Relaxed structures: TiRu2Ni3Al4

Films of TiRu2Ni3Al4 with (110) faces were cut to different thicknesses. Each has the bulk's composition, and bare surfaces. The in-plane lattice was held at the bulk's, and all atoms relaxed.

The (110) surface of TiRu2Ni3Al4 (P4mm), 4.2 Å film, relaxed in r2SCAN:
20
Lattice="14.2071 0 0 0 4.2339 0 0 0 15.1093" pbc="T T F"
Al 1.316 0 6.392
Ti 4.245 0 6.443
Al 7.176 0 6.486
Al 10.027 0 6.531
Al 12.819 0 6.456
Ru 8.608 2.117 6.494
Ru 5.585 2.117 6.597
Ni 11.507 2.117 6.629
Ni 14.193 2.117 6.644
Ni 2.664 2.117 6.727
Ni 2.664 0 8.382
Ru 5.585 0 8.512
Ni 11.507 0 8.481
Ni 14.193 0 8.465
Ru 8.608 0 8.615
Al 7.176 2.117 8.623
Al 10.027 2.117 8.578
Al 1.316 2.117 8.718
Ti 4.245 2.117 8.666
Al 12.819 2.117 8.653

The (110) surface of TiRu2Ni3Al4 (P4mm), 4.2 Å film, relaxed in PBEsol:
20
Lattice="14.2136 0 0 0 4.2184 0 0 0 15.1093" pbc="T T F"
Al 1.326 0 6.387
Ti 4.258 0 6.443
Al 12.823 0 6.446
Al 7.175 0 6.456
Al 10.021 0 6.508
Ru 8.601 2.109 6.509
Ru 5.591 2.109 6.61
Ni 11.5 2.109 6.639
Ni 2.679 2.109 6.737
Ni 14.2 2.109 6.651
Ni 2.679 0 8.373
Ru 5.591 0 8.499
Ni 11.5 0 8.47
Ni 14.2 0 8.459
Ru 8.601 0 8.6
Al 10.021 2.109 8.602
Al 1.326 2.109 8.722
Ti 4.258 2.109 8.666
Al 7.175 2.109 8.654
Al 12.823 2.109 8.663

The (110) surface of TiRu2Ni3Al4 (P4mm), 6.3 Å film, relaxed in r2SCAN:
30
Lattice="14.2071 0 0 0 4.2339 0 0 0 17.2186" pbc="T T F"
Ti 4.255 0 6.376
Al 7.163 0 6.432
Al 1.361 0 6.495
Al 10.035 0 6.496
Al 12.798 0 6.493
Ru 8.623 2.117 6.515
Ru 5.644 2.117 6.563
Ni 2.671 2.117 6.663
Ni 11.472 2.117 6.665
Ni 14.168 2.117 6.661
Ni 2.724 0 8.609
Ru 5.57 0 8.609
Ru 8.583 0 8.609
Ni 11.461 0 8.609
Ni 14.172 0 8.609
Al 1.343 2.117 8.609
Ti 4.236 2.117 8.609
Al 7.178 2.117 8.609
Al 9.985 2.117 8.609
Al 12.788 2.117 8.609
Ni 2.671 2.117 10.556
Ni 11.472 2.117 10.554
Ni 14.168 2.117 10.557
Al 1.361 0 10.724
Al 10.035 0 10.723
Al 12.798 0 10.726
Ru 5.644 2.117 10.655
Ru 8.623 2.117 10.704
Ti 4.255 0 10.842
Al 7.163 0 10.786

The (110) surface of TiRu2Ni3Al4 (P4mm), 6.3 Å film, relaxed in PBEsol:
30
Lattice="14.2136 0 0 0 4.2184 0 0 0 17.2186" pbc="T T F"
Ti 4.27 0 6.392
Al 7.16 0 6.416
Al 1.373 0 6.5
Al 10.029 0 6.489
Al 12.801 0 6.493
Ru 8.614 2.109 6.526
Ru 5.646 2.109 6.577
Ni 2.686 2.109 6.669
Ni 11.466 2.109 6.664
Ni 14.177 2.109 6.664
Ni 2.744 0 8.609
Ru 5.575 0 8.609
Ru 8.576 0 8.609
Ni 11.459 0 8.609
Ni 14.179 0 8.609
Al 1.351 2.109 8.609
Ti 4.24 2.109 8.609
Al 7.174 2.109 8.609
Al 9.99 2.109 8.609
Al 12.792 2.109 8.609
Ni 2.686 2.109 10.549
Ru 5.646 2.109 10.642
Ni 11.466 2.109 10.554
Ni 14.177 2.109 10.555
Al 1.373 0 10.719
Al 10.029 0 10.73
Al 12.801 0 10.726
Ru 8.614 2.109 10.692
Ti 4.27 0 10.827
Al 7.16 0 10.802

The (110) surface of TiRu2Ni3Al4 (P4mm), 8.4 Å film, relaxed in r2SCAN:
40
Lattice="14.2071 0 0 0 4.2339 0 0 0 19.3279" pbc="T T F"
Ti 4.229 0 6.344
Al 7.168 0 6.431
Al 1.333 0 6.451
Al 10.057 0 6.515
Al 12.809 0 6.515
Ru 5.637 2.117 6.542
Ru 8.633 2.117 6.479
Ni 2.638 2.117 6.657
Ni 11.504 2.117 6.684
Ni 14.184 2.117 6.685
Ni 2.708 0 8.534
Ru 5.575 0 8.593
Ru 8.592 0 8.62
Ni 14.186 0 8.617
Ti 4.22 2.117 8.552
Al 7.174 2.117 8.586
Al 9.986 2.117 8.593
Al 12.813 2.117 8.648
Ni 11.467 0 8.665
Al 1.364 2.117 8.68
Al 1.364 0 10.648
Al 7.174 0 10.742
Al 9.986 0 10.735
Al 12.813 0 10.68
Ru 5.575 2.117 10.735
Ru 8.592 2.117 10.708
Ni 11.467 2.117 10.663
Ni 14.186 2.117 10.71
Ti 4.22 0 10.776
Ni 2.708 2.117 10.794
Ni 11.504 0 12.644
Ni 14.184 0 12.643
Ni 2.638 0 12.671
Ru 5.637 0 12.786
Ru 8.633 0 12.849
Al 10.057 2.117 12.813
Al 12.809 2.117 12.813
Al 1.333 2.117 12.877
Al 7.168 2.117 12.897
Ti 4.229 2.117 12.984

The (110) surface of TiRu2Ni3Al4 (P4mm), 8.4 Å film, relaxed in PBEsol:
40
Lattice="14.2136 0 0 0 4.2184 0 0 0 19.3279" pbc="T T F"
Al 1.343 0 6.439
Ti 4.244 0 6.36
Al 7.161 0 6.411
Al 10.052 0 6.5
Al 12.814 0 6.507
Ru 8.624 2.109 6.503
Ru 5.637 2.109 6.564
Ni 2.647 2.109 6.669
Ni 11.499 2.109 6.692
Ni 14.194 2.109 6.693
Ni 2.724 0 8.512
Ru 5.578 0 8.596
Ru 8.587 0 8.618
Ni 14.199 0 8.604
Ti 4.224 2.109 8.561
Al 7.168 2.109 8.6
Al 9.993 2.109 8.608
Ni 11.467 0 8.654
Al 1.375 2.109 8.692
Al 12.821 2.109 8.658
Al 1.375 0 10.636
Al 7.168 0 10.728
Al 9.993 0 10.72
Al 12.821 0 10.67
Ru 5.578 2.109 10.732
Ru 8.587 2.109 10.71
Ni 11.467 2.109 10.674
Ni 14.199 2.109 10.723
Ti 4.224 0 10.766
Ni 2.724 2.109 10.816
Ni 11.499 0 12.636
Ni 14.194 0 12.635
Ni 2.647 0 12.659
Ru 5.637 0 12.764
Ru 8.624 0 12.825
Al 10.052 2.109 12.828
Al 12.814 2.109 12.821
Al 1.343 2.109 12.889
Al 7.161 2.109 12.917
Ti 4.244 2.109 12.968
